Relaxed structures: Pt3RhCu2Al6

Biaxial strain was applied to Pt3RhCu2Al6 in the (001) plane. Positive strain is tensile. The atoms and the rest of the lattice relaxed, so that the only stress is the imposed one.

Pt3RhCu2Al6 (I4mm), relaxed in optB88-vdW (VASP):
{"group": "I4mm", "cell": {"a": 4.395, "c": 17.587}, "sites": [["Al", "4b", 0, 0.5, 0.0805], ["Al", "4b", 0, 0.5, 0.2518], ["Al", "4b", 0, 0.5, 0.418], ["Cu", "2a", 0, 0, 0.5021], ["Cu", "2a", 0, 0, 0.9963], ["Pt", "2a", 0, 0, 0.1582], ["Pt", "2a", 0, 0, 0.3348], ["Pt", "2a", 0, 0, 0.6702], ["Rh", "2a", 0, 0, 0.8378]]}

Pt3RhCu2Al6 (I4mm), relaxed in N12 (VASP):
{"group": "I4mm", "cell": {"a": 4.368, "c": 17.283}, "sites": [["Al", "4b", 0, 0.5, 0.0812], ["Al", "4b", 0, 0.5, 0.2521], ["Al", "4b", 0, 0.5, 0.4173], ["Cu", "2a", 0, 0, 0.501], ["Cu", "2a", 0, 0, 0.9975], ["Pt", "2a", 0, 0, 0.1595], ["Pt", "2a", 0, 0, 0.3355], ["Pt", "2a", 0, 0, 0.6682], ["Rh", "2a", 0, 0, 0.8369]]}

Pt3RhCu2Al6 (I4mm), relaxed in r2SCAN+D3(BJ) (our DFT code):
{"group": "I4mm", "cell": {"a": 4.308, "c": 17.501}, "sites": [["Al", "4b", 0, 0.5, 0.0802], ["Al", "4b", 0, 0.5, 0.2517], ["Al", "4b", 0, 0.5, 0.4185], ["Cu", "2a", 0, 0, 0.5012], ["Cu", "2a", 0, 0, 0.9972], ["Pt", "2a", 0, 0, 0.1611], ["Pt", "2a", 0, 0, 0.3357], ["Pt", "2a", 0, 0, 0.668], ["Rh", "2a", 0, 0, 0.8362]]}

Pt3RhCu2Al6 (I4mm), relaxed in HSE06 (our DFT code):
{"group": "I4mm", "cell": {"a": 4.346, "c": 17.579}, "sites": [["Al", "4b", 0, 0.5, 0.0817], ["Al", "4b", 0, 0.5, 0.2518], ["Al", "4b", 0, 0.5, 0.4168], ["Cu", "2a", 0, 0, 0.5012], ["Cu", "2a", 0, 0, 0.9969], ["Pt", "2a", 0, 0, 0.1614], ["Pt", "2a", 0, 0, 0.335], ["Pt", "2a", 0, 0, 0.6686], ["Rh", "2a", 0, 0, 0.836]]}

Pt3RhCu2Al6 (I4mm), relaxed in vdW-DF2 (SIESTA):
{"group": "I4mm", "cell": {"a": 4.506, "c": 18.004}, "sites": [["Al", "4b", 0, 0.5, 0.0799], ["Al", "4b", 0, 0.5, 0.2519], ["Al", "4b", 0, 0.5, 0.4186], ["Cu", "2a", 0, 0, 0.5025], ["Cu", "2a", 0, 0, 0.9958], ["Pt", "2a", 0, 0, 0.1562], ["Pt", "2a", 0, 0, 0.335], ["Pt", "2a", 0, 0, 0.671], ["Rh", "2a", 0, 0, 0.8387]]}

Pt3RhCu2Al6 (I4mm), -2% biaxial strain in the (001) plane, relaxed in r2SCAN (our DFT code):
{"group": "I4mm", "cell": {"a": 4.248, "c": 18.14}, "sites": [["Al", "4b", 0, 0.5, 0.0793], ["Al", "4b", 0, 0.5, 0.2522], ["Al", "4b", 0, 0.5, 0.4187], ["Cu", "2a", 0, 0, 0.5003], ["Cu", "2a", 0, 0, 0.9968], ["Pt", "2a", 0, 0, 0.1577], ["Pt", "2a", 0, 0, 0.3363], ["Pt", "2a", 0, 0, 0.671], ["Rh", "2a", 0, 0, 0.8372]]}

Pt3RhCu2Al6 (I4mm), -2% biaxial strain in the (001) plane, relaxed in PBEsol (our DFT code):
{"group": "I4mm", "cell": {"a": 4.247, "c": 18.05}, "sites": [["Al", "4b", 0, 0.5, 0.0795], ["Al", "4b", 0, 0.5, 0.2521], ["Al", "4b", 0, 0.5, 0.4187], ["Cu", "2a", 0, 0, 0.5004], ["Cu", "2a", 0, 0, 0.9969], ["Pt", "2a", 0, 0, 0.159], ["Pt", "2a", 0, 0, 0.3362], ["Pt", "2a", 0, 0, 0.6702], ["Rh", "2a", 0, 0, 0.8368]]}

Pt3RhCu2Al6 (I4mm), -2% biaxial strain in the (001) plane, relaxed in r2SCAN+D3(BJ) (our DFT code):
{"group": "I4mm", "cell": {"a": 4.222, "c": 18.043}, "sites": [["Al", "4b", 0, 0.5, 0.079], ["Al", "4b", 0, 0.5, 0.2522], ["Al", "4b", 0, 0.5, 0.4191], ["Cu", "2a", 0, 0, 0.5004], ["Cu", "2a", 0, 0, 0.997], ["Pt", "2a", 0, 0, 0.1586], ["Pt", "2a", 0, 0, 0.3365], ["Pt", "2a", 0, 0, 0.6701], ["Rh", "2a", 0, 0, 0.8369]]}

Pt3RhCu2Al6 (I4mm), -2% biaxial strain in the (001) plane, relaxed in HSE06 (our DFT code):
{"group": "I4mm", "cell": {"a": 4.26, "c": 18.038}, "sites": [["Al", "4b", 0, 0.5, 0.0809], ["Al", "4b", 0, 0.5, 0.2522], ["Al", "4b", 0, 0.5, 0.4172], ["Cu", "2a", 0, 0, 0.5004], ["Cu", "2a", 0, 0, 0.9966], ["Pt", "2a", 0, 0, 0.1595], ["Pt", "2a", 0, 0, 0.3354], ["Pt", "2a", 0, 0, 0.6712], ["Rh", "2a", 0, 0, 0.8364]]}

Pt3RhCu2Al6 (I4mm), -1% biaxial strain in the (001) plane, relaxed in r2SCAN (our DFT code):
{"group": "I4mm", "cell": {"a": 4.291, "c": 17.813}, "sites": [["Al", "4b", 0, 0.5, 0.08], ["Al", "4b", 0, 0.5, 0.2519], ["Al", "4b", 0, 0.5, 0.4184], ["Cu", "2a", 0, 0, 0.501], ["Cu", "2a", 0, 0, 0.9969], ["Pt", "2a", 0, 0, 0.1602], ["Pt", "2a", 0, 0, 0.3357], ["Pt", "2a", 0, 0, 0.6693], ["Rh", "2a", 0, 0, 0.8363]]}

Pt3RhCu2Al6 (I4mm), -1% biaxial strain in the (001) plane, relaxed in PBEsol (our DFT code):
{"group": "I4mm", "cell": {"a": 4.291, "c": 17.734}, "sites": [["Al", "4b", 0, 0.5, 0.08], ["Al", "4b", 0, 0.5, 0.2518], ["Al", "4b", 0, 0.5, 0.4184], ["Cu", "2a", 0, 0, 0.5011], ["Cu", "2a", 0, 0, 0.9969], ["Pt", "2a", 0, 0, 0.1607], ["Pt", "2a", 0, 0, 0.3356], ["Pt", "2a", 0, 0, 0.6689], ["Rh", "2a", 0, 0, 0.8362]]}

Pt3RhCu2Al6 (I4mm), -1% biaxial strain in the (001) plane, relaxed in N12 (VASP):
{"group": "I4mm", "cell": {"a": 4.325, "c": 17.502}, "sites": [["Al", "4b", 0, 0.5, 0.0809], ["Al", "4b", 0, 0.5, 0.2524], ["Al", "4b", 0, 0.5, 0.4174], ["Cu", "2a", 0, 0, 0.5005], ["Cu", "2a", 0, 0, 0.9972], ["Pt", "2a", 0, 0, 0.1587], ["Pt", "2a", 0, 0, 0.3354], ["Pt", "2a", 0, 0, 0.6698], ["Rh", "2a", 0, 0, 0.8373]]}

Pt3RhCu2Al6 (I4mm), -1% biaxial strain in the (001) plane, relaxed in r2SCAN+D3(BJ) (our DFT code):
{"group": "I4mm", "cell": {"a": 4.265, "c": 17.729}, "sites": [["Al", "4b", 0, 0.5, 0.0796], ["Al", "4b", 0, 0.5, 0.2519], ["Al", "4b", 0, 0.5, 0.4188], ["Cu", "2a", 0, 0, 0.501], ["Cu", "2a", 0, 0, 0.997], ["Pt", "2a", 0, 0, 0.1607], ["Pt", "2a", 0, 0, 0.3359], ["Pt", "2a", 0, 0, 0.6687], ["Rh", "2a", 0, 0, 0.8362]]}

Pt3RhCu2Al6 (I4mm), -1% biaxial strain in the (001) plane, relaxed in HSE06 (our DFT code):
{"group": "I4mm", "cell": {"a": 4.303, "c": 17.788}, "sites": [["Al", "4b", 0, 0.5, 0.0814], ["Al", "4b", 0, 0.5, 0.2519], ["Al", "4b", 0, 0.5, 0.4169], ["Cu", "2a", 0, 0, 0.5009], ["Cu", "2a", 0, 0, 0.9967], ["Pt", "2a", 0, 0, 0.1609], ["Pt", "2a", 0, 0, 0.3351], ["Pt", "2a", 0, 0, 0.6696], ["Rh", "2a", 0, 0, 0.8361]]}

Pt3RhCu2Al6 (I4mm), +1% biaxial strain in the (001) plane, relaxed in r2SCAN (our DFT code):
{"group": "I4mm", "cell": {"a": 4.378, "c": 17.376}, "sites": [["Al", "4b", 0, 0.5, 0.0808], ["Al", "4b", 0, 0.5, 0.2516], ["Al", "4b", 0, 0.5, 0.418], ["Cu", "2a", 0, 0, 0.5015], ["Cu", "2a", 0, 0, 0.9972], ["Pt", "2a", 0, 0, 0.161], ["Pt", "2a", 0, 0, 0.3355], ["Pt", "2a", 0, 0, 0.6677], ["Rh", "2a", 0, 0, 0.8363]]}

Pt3RhCu2Al6 (I4mm), +1% biaxial strain in the (001) plane, relaxed in PBEsol (our DFT code):
{"group": "I4mm", "cell": {"a": 4.377, "c": 17.29}, "sites": [["Al", "4b", 0, 0.5, 0.0807], ["Al", "4b", 0, 0.5, 0.2516], ["Al", "4b", 0, 0.5, 0.4181], ["Cu", "2a", 0, 0, 0.5015], ["Cu", "2a", 0, 0, 0.9973], ["Pt", "2a", 0, 0, 0.1612], ["Pt", "2a", 0, 0, 0.3355], ["Pt", "2a", 0, 0, 0.6674], ["Rh", "2a", 0, 0, 0.8363]]}

Pt3RhCu2Al6 (I4mm), +1% biaxial strain in the (001) plane, relaxed in N12 (VASP):
{"group": "I4mm", "cell": {"a": 4.412, "c": 17.071}, "sites": [["Al", "4b", 0, 0.5, 0.0817], ["Al", "4b", 0, 0.5, 0.2517], ["Al", "4b", 0, 0.5, 0.4173], ["Cu", "2a", 0, 0, 0.5012], ["Cu", "2a", 0, 0, 0.9978], ["Pt", "2a", 0, 0, 0.16], ["Pt", "2a", 0, 0, 0.3356], ["Pt", "2a", 0, 0, 0.6673], ["Rh", "2a", 0, 0, 0.8368]]}

Pt3RhCu2Al6 (I4mm), +1% biaxial strain in the (001) plane, relaxed in r2SCAN+D3(BJ) (our DFT code):
{"group": "I4mm", "cell": {"a": 4.351, "c": 17.295}, "sites": [["Al", "4b", 0, 0.5, 0.0805], ["Al", "4b", 0, 0.5, 0.2516], ["Al", "4b", 0, 0.5, 0.4183], ["Cu", "2a", 0, 0, 0.5014], ["Cu", "2a", 0, 0, 0.9974], ["Pt", "2a", 0, 0, 0.1613], ["Pt", "2a", 0, 0, 0.3356], ["Pt", "2a", 0, 0, 0.6673], ["Rh", "2a", 0, 0, 0.8362]]}

Pt3RhCu2Al6 (I4mm), +1% biaxial strain in the (001) plane, relaxed in HSE06 (our DFT code):
{"group": "I4mm", "cell": {"a": 4.39, "c": 17.383}, "sites": [["Al", "4b", 0, 0.5, 0.0819], ["Al", "4b", 0, 0.5, 0.2517], ["Al", "4b", 0, 0.5, 0.4168], ["Cu", "2a", 0, 0, 0.5014], ["Cu", "2a", 0, 0, 0.9972], ["Pt", "2a", 0, 0, 0.1616], ["Pt", "2a", 0, 0, 0.3352], ["Pt", "2a", 0, 0, 0.6678], ["Rh", "2a", 0, 0, 0.836]]}

Pt3RhCu2Al6 (I4mm), +2% biaxial strain in the (001) plane, relaxed in r2SCAN (our DFT code):
{"group": "I4mm", "cell": {"a": 4.421, "c": 17.193}, "sites": [["Al", "4b", 0, 0.5, 0.081], ["Al", "4b", 0, 0.5, 0.2515], ["Al", "4b", 0, 0.5, 0.418], ["Cu", "2a", 0, 0, 0.5016], ["Cu", "2a", 0, 0, 0.9975], ["Pt", "2a", 0, 0, 0.1612], ["Pt", "2a", 0, 0, 0.3357], ["Pt", "2a", 0, 0, 0.6669], ["Rh", "2a", 0, 0, 0.8363]]}

Pt3RhCu2Al6 (I4mm), +2% biaxial strain in the (001) plane, relaxed in PBEsol (our DFT code):
{"group": "I4mm", "cell": {"a": 4.421, "c": 17.096}, "sites": [["Al", "4b", 0, 0.5, 0.0808], ["Al", "4b", 0, 0.5, 0.2515], ["Al", "4b", 0, 0.5, 0.4182], ["Cu", "2a", 0, 0, 0.5016], ["Cu", "2a", 0, 0, 0.9976], ["Pt", "2a", 0, 0, 0.1615], ["Pt", "2a", 0, 0, 0.3358], ["Pt", "2a", 0, 0, 0.6666], ["Rh", "2a", 0, 0, 0.8362]]}

Pt3RhCu2Al6 (I4mm), +2% biaxial strain in the (001) plane, relaxed in optB88-vdW (VASP):
{"group": "I4mm", "cell": {"a": 4.483, "c": 17.166}, "sites": [["Al", "4b", 0, 0.5, 0.0807], ["Al", "4b", 0, 0.5, 0.2516], ["Al", "4b", 0, 0.5, 0.4183], ["Cu", "2a", 0, 0, 0.5021], ["Cu", "2a", 0, 0, 0.9969], ["Pt", "2a", 0, 0, 0.16], ["Pt", "2a", 0, 0, 0.336], ["Pt", "2a", 0, 0, 0.6671], ["Rh", "2a", 0, 0, 0.8368]]}

Pt3RhCu2Al6 (I4mm), +2% biaxial strain in the (001) plane, relaxed in N12 (VASP):
{"group": "I4mm", "cell": {"a": 4.456, "c": 16.896}, "sites": [["Al", "4b", 0, 0.5, 0.0818], ["Al", "4b", 0, 0.5, 0.2515], ["Al", "4b", 0, 0.5, 0.4174], ["Cu", "2a", 0, 0, 0.5011], ["Cu", "2a", 0, 0, 0.998], ["Pt", "2a", 0, 0, 0.1606], ["Pt", "2a", 0, 0, 0.336], ["Pt", "2a", 0, 0, 0.6662], ["Rh", "2a", 0, 0, 0.8367]]}

Pt3RhCu2Al6 (I4mm), +2% biaxial strain in the (001) plane, relaxed in r2SCAN+D3(BJ) (our DFT code):
{"group": "I4mm", "cell": {"a": 4.394, "c": 17.114}, "sites": [["Al", "4b", 0, 0.5, 0.0807], ["Al", "4b", 0, 0.5, 0.2515], ["Al", "4b", 0, 0.5, 0.4182], ["Cu", "2a", 0, 0, 0.5014], ["Cu", "2a", 0, 0, 0.9976], ["Pt", "2a", 0, 0, 0.1615], ["Pt", "2a", 0, 0, 0.3358], ["Pt", "2a", 0, 0, 0.6667], ["Rh", "2a", 0, 0, 0.8362]]}

Pt3RhCu2Al6 (I4mm), +2% biaxial strain in the (001) plane, relaxed in HSE06 (our DFT code):
{"group": "I4mm", "cell": {"a": 4.434, "c": 17.209}, "sites": [["Al", "4b", 0, 0.5, 0.082], ["Al", "4b", 0, 0.5, 0.2517], ["Al", "4b", 0, 0.5, 0.4168], ["Cu", "2a", 0, 0, 0.5014], ["Cu", "2a", 0, 0, 0.9974], ["Pt", "2a", 0, 0, 0.1618], ["Pt", "2a", 0, 0, 0.3354], ["Pt", "2a", 0, 0, 0.667], ["Rh", "2a", 0, 0, 0.836]]}

Pt3RhCu2Al6 (I4mm), +2% biaxial strain in the (001) plane, relaxed in vdW-DF2 (SIESTA):
{"group": "I4mm", "cell": {"a": 4.597, "c": 17.58}, "sites": [["Al", "4b", 0, 0.5, 0.0802], ["Al", "4b", 0, 0.5, 0.2517], ["Al", "4b", 0, 0.5, 0.4189], ["Cu", "2a", 0, 0, 0.5028], ["Cu", "2a", 0, 0, 0.9961], ["Pt", "2a", 0, 0, 0.1584], ["Pt", "2a", 0, 0, 0.3365], ["Pt", "2a", 0, 0, 0.6674], ["Rh", "2a", 0, 0, 0.8373]]}

Pt3RhCu2Al6 (I4mm), +2% biaxial strain in the (001) plane, other dimensions held, relaxed in r2SCAN (our DFT code):
{"group": "I4mm", "cell": {"a": 4.421, "c": 17.58}, "sites": [["Al", "4b", 0, 0.5, 0.0815], ["Al", "4b", 0, 0.5, 0.2516], ["Al", "4b", 0, 0.5, 0.4173], ["Cu", "2a", 0, 0, 0.5018], ["Cu", "2a", 0, 0, 0.9969], ["Pt", "2a", 0, 0, 0.16], ["Pt", "2a", 0, 0, 0.335], ["Pt", "2a", 0, 0, 0.6688], ["Rh", "2a", 0, 0, 0.8366]]}

Pt3RhCu2Al6 (I4mm), +2% biaxial strain in the (001) plane, other dimensions held, relaxed in PBEsol (our DFT code):
{"group": "I4mm", "cell": {"a": 4.421, "c": 17.5}, "sites": [["Al", "4b", 0, 0.5, 0.0813], ["Al", "4b", 0, 0.5, 0.2516], ["Al", "4b", 0, 0.5, 0.4175], ["Cu", "2a", 0, 0, 0.5019], ["Cu", "2a", 0, 0, 0.9969], ["Pt", "2a", 0, 0, 0.1604], ["Pt", "2a", 0, 0, 0.3351], ["Pt", "2a", 0, 0, 0.6685], ["Rh", "2a", 0, 0, 0.8366]]}

Pt3RhCu2Al6 (I4mm), +2% biaxial strain in the (001) plane, other dimensions held, relaxed in N12 (VASP):
{"group": "I4mm", "cell": {"a": 4.456, "c": 17.282}, "sites": [["Al", "4b", 0, 0.5, 0.0823], ["Al", "4b", 0, 0.5, 0.2517], ["Al", "4b", 0, 0.5, 0.4167], ["Cu", "2a", 0, 0, 0.5015], ["Cu", "2a", 0, 0, 0.9975], ["Pt", "2a", 0, 0, 0.1584], ["Pt", "2a", 0, 0, 0.3347], ["Pt", "2a", 0, 0, 0.669], ["Rh", "2a", 0, 0, 0.8376]]}

Pt3RhCu2Al6 (I4mm), +2% biaxial strain in the (001) plane, other dimensions held, relaxed in r2SCAN+D3(BJ) (our DFT code):
{"group": "I4mm", "cell": {"a": 4.394, "c": 17.499}, "sites": [["Al", "4b", 0, 0.5, 0.0811], ["Al", "4b", 0, 0.5, 0.2516], ["Al", "4b", 0, 0.5, 0.4177], ["Cu", "2a", 0, 0, 0.5016], ["Cu", "2a", 0, 0, 0.9971], ["Pt", "2a", 0, 0, 0.1605], ["Pt", "2a", 0, 0, 0.3353], ["Pt", "2a", 0, 0, 0.6683], ["Rh", "2a", 0, 0, 0.8365]]}

Pt3RhCu2Al6 (I4mm), +2% biaxial strain in the (001) plane, other dimensions held, relaxed in HSE06 (our DFT code):
{"group": "I4mm", "cell": {"a": 4.434, "c": 17.574}, "sites": [["Al", "4b", 0, 0.5, 0.0826], ["Al", "4b", 0, 0.5, 0.2518], ["Al", "4b", 0, 0.5, 0.416], ["Cu", "2a", 0, 0, 0.5017], ["Cu", "2a", 0, 0, 0.9968], ["Pt", "2a", 0, 0, 0.1609], ["Pt", "2a", 0, 0, 0.3346], ["Pt", "2a", 0, 0, 0.6689], ["Rh", "2a", 0, 0, 0.8363]]}
